Relaxed structures: Nb2PdTe4

In Nb2PdTe4, every Te atom was replaced by S or Se. Each began in the structure of Nb2PdTe4, and the atoms and the lattice relaxed within its symmetry.

Nb2PdTe4 (C2/m), relaxed in SOGGA (VASP):
{"group": "C2/m", "cell": {"a": 14.506, "b": 3.563, "c": 6.711, "beta": 114.8}, "sites": [["Nb", "4i", 0.2426, 0.5, 0.6758], ["Pd", "2a", 0, 0, 0], ["Te", "4i", 0.0957, 0, 0.4379], ["Te", "4i", 0.1439, 0.5, 0.9742]]}

Nb2PdTe4 (C2/m), relaxed in r2SCAN (our DFT code):
{"group": "C2/m", "cell": {"a": 14.681, "b": 3.736, "c": 6.842, "beta": 116.02}, "sites": [["Nb", "4i", 0.2446, 0.5, 0.6772], ["Pd", "2a", 0, 0, 0], ["Te", "4i", 0.1, 0, 0.4461], ["Te", "4i", 0.143, 0.5, 0.9789]]}

Nb2PdTe4 (C2/m), relaxed in HISS (our DFT code):
{"group": "C2/m", "cell": {"a": 14.509, "b": 3.725, "c": 6.808, "beta": 116.29}, "sites": [["Nb", "4i", 0.2456, 0.5, 0.6768], ["Pd", "2a", 0, 0, 0], ["Te", "4i", 0.1006, 0, 0.4492], ["Te", "4i", 0.1442, 0.5, 0.9817]]}

Nb2PdTe4 (C2/m), relaxed in HSE06 (our DFT code):
{"group": "C2/m", "cell": {"a": 14.532, "b": 3.714, "c": 6.806, "beta": 116.15}, "sites": [["Nb", "4i", 0.245, 0.5, 0.6767], ["Pd", "2a", 0, 0, 0], ["Te", "4i", 0.0996, 0, 0.4475], ["Te", "4i", 0.1442, 0.5, 0.9796]]}

Nb2PdTe4 (C2/m), relaxed in LDA (SIESTA):
{"group": "C2/m", "cell": {"a": 14.618, "b": 3.603, "c": 6.715, "beta": 114.82}, "sites": [["Nb", "4i", 0.243, 0.5, 0.676], ["Pd", "2a", 0, 0, 0], ["Te", "4i", 0.0971, 0, 0.4412], ["Te", "4i", 0.1428, 0.5, 0.9752]]}

Nb2PdS4 (C2/m), relaxed in SOGGA (VASP):
{"group": "C2/m", "cell": {"a": 12.743, "b": 3.323, "c": 6.039, "beta": 114.56}, "sites": [["Nb", "4i", 0.2437, 0.5, 0.6948], ["Pd", "2a", 0, 0, 0], ["S", "4i", 0.1056, 0, 0.4589], ["S", "4i", 0.1393, 0.5, 0.9793]]}

Nb2PdS4 (C2/m), relaxed in r2SCAN (our DFT code):
{"group": "C2/m", "cell": {"a": 12.975, "b": 3.408, "c": 6.15, "beta": 114.24}, "sites": [["Nb", "4i", 0.2451, 0.5, 0.6942], ["Pd", "2a", 0, 0, 0], ["S", "4i", 0.111, 0, 0.4698], ["S", "4i", 0.1398, 0.5, 0.9861]]}

Nb2PdS4 (C2/m), relaxed in HISS (our DFT code):
{"group": "C2/m", "cell": {"a": 12.766, "b": 3.378, "c": 6.17, "beta": 111.36}, "sites": [["Nb", "4i", 0.2487, 0.5, 0.6929], ["Pd", "2a", 0, 0, 0], ["S", "4i", 0.116, 0, 0.4984], ["S", "4i", 0.1395, 0.5, 0.9983]]}

Nb2PdS4 (C2/m), relaxed in HSE06 (our DFT code):
{"group": "C2/m", "cell": {"a": 12.804, "b": 3.381, "c": 6.175, "beta": 112.61}, "sites": [["Nb", "4i", 0.2479, 0.5, 0.6933], ["Pd", "2a", 0, 0, 0], ["S", "4i", 0.1137, 0, 0.489], ["S", "4i", 0.1399, 0.5, 0.9934]]}

Nb2PdS4 (C2/m), relaxed in LDA (SIESTA):
{"group": "C2/m", "cell": {"a": 12.708, "b": 3.341, "c": 6.032, "beta": 114.68}, "sites": [["Nb", "4i", 0.243, 0.5, 0.6941], ["Pd", "2a", 0, 0, 0], ["S", "4i", 0.1052, 0, 0.459], ["S", "4i", 0.1396, 0.5, 0.9797]]}

Nb2PdSe4 (C2/m), relaxed in PBEsol (our DFT code):
{"group": "C2/m", "cell": {"a": 13.458, "b": 3.474, "c": 6.375, "beta": 115.71}, "sites": [["Nb", "4i", 0.2461, 0.5, 0.6874], ["Pd", "2a", 0, 0, 0], ["Se", "4i", 0.1022, 0, 0.4559], ["Se", "4i", 0.1415, 0.5, 0.9774]]}

Nb2PdSe4 (C2/m), relaxed in r2SCAN (our DFT code):
{"group": "C2/m", "cell": {"a": 13.678, "b": 3.539, "c": 6.452, "beta": 115.83}, "sites": [["Nb", "4i", 0.2473, 0.5, 0.6871], ["Pd", "2a", 0, 0, 0], ["Se", "4i", 0.1061, 0, 0.4624], ["Se", "4i", 0.1413, 0.5, 0.9828]]}

Nb2PdSe4 (C2/m), relaxed in HISS (our DFT code):
{"group": "C2/m", "cell": {"a": 13.524, "b": 3.499, "c": 6.466, "beta": 114.26}, "sites": [["Nb", "4i", 0.2496, 0.5, 0.6865], ["Pd", "2a", 0, 0, 0], ["Se", "4i", 0.11, 0, 0.4807], ["Se", "4i", 0.1403, 0.5, 0.99]]}

Nb2PdSe4 (C2/m), relaxed in HSE06 (our DFT code):
{"group": "C2/m", "cell": {"a": 13.568, "b": 3.503, "c": 6.466, "beta": 115.24}, "sites": [["Nb", "4i", 0.249, 0.5, 0.6871], ["Pd", "2a", 0, 0, 0], ["Se", "4i", 0.1078, 0, 0.472], ["Se", "4i", 0.1411, 0.5, 0.9858]]}

Nb2PdSe4 (C2/m), held on the lattice of Nb2PdTe4, relaxed in PBEsol (our DFT code):
{"group": "C2/m", "cell": {"a": 14.583, "b": 3.601, "c": 6.735, "beta": 114.78}, "sites": [["Nb", "4i", 0.2347, 0, 0.3049], ["Pd", "2a", 0, 0, 0], ["Se", "4i", 0.1271, 0, 0.5197], ["Se", "4i", 0.1314, 0.5, 0.0006]]}

Nb2PdSe4 (C2/m), held on the lattice of Nb2PdTe4, relaxed in r2SCAN (our DFT code):
{"group": "C2/m", "cell": {"a": 14.683, "b": 3.736, "c": 6.843, "beta": 116.02}, "sites": [["Nb", "4i", 0.2334, 0, 0.3081], ["Pd", "2a", 0, 0, 0], ["Se", "4i", 0.1288, 0.5, 0.0086], ["Se", "4i", 0.1302, 0, 0.5254]]}

Nb2PdSe4 (C2/m), held on the lattice of Nb2PdTe4, relaxed in HISS (our DFT code):
{"group": "C2/m", "cell": {"a": 14.504, "b": 3.726, "c": 6.809, "beta": 116.31}, "sites": [["Nb", "4i", 0.2353, 0, 0.314], ["Pd", "2a", 0, 0, 0], ["Se", "4i", 0.1282, 0.5, 0.0136], ["Se", "4i", 0.1294, 0, 0.5264]]}

Nb2PdSe4 (C2/m), held on the lattice of Nb2PdTe4, relaxed in HSE06 (our DFT code):
{"group": "C2/m", "cell": {"a": 14.533, "b": 3.713, "c": 6.805, "beta": 116.14}, "sites": [["Nb", "4i", 0.2348, 0, 0.3107], ["Pd", "2a", 0, 0, 0], ["Se", "4i", 0.1289, 0, 0.5241], ["Se", "4i", 0.1292, 0.5, 0.0096]]}
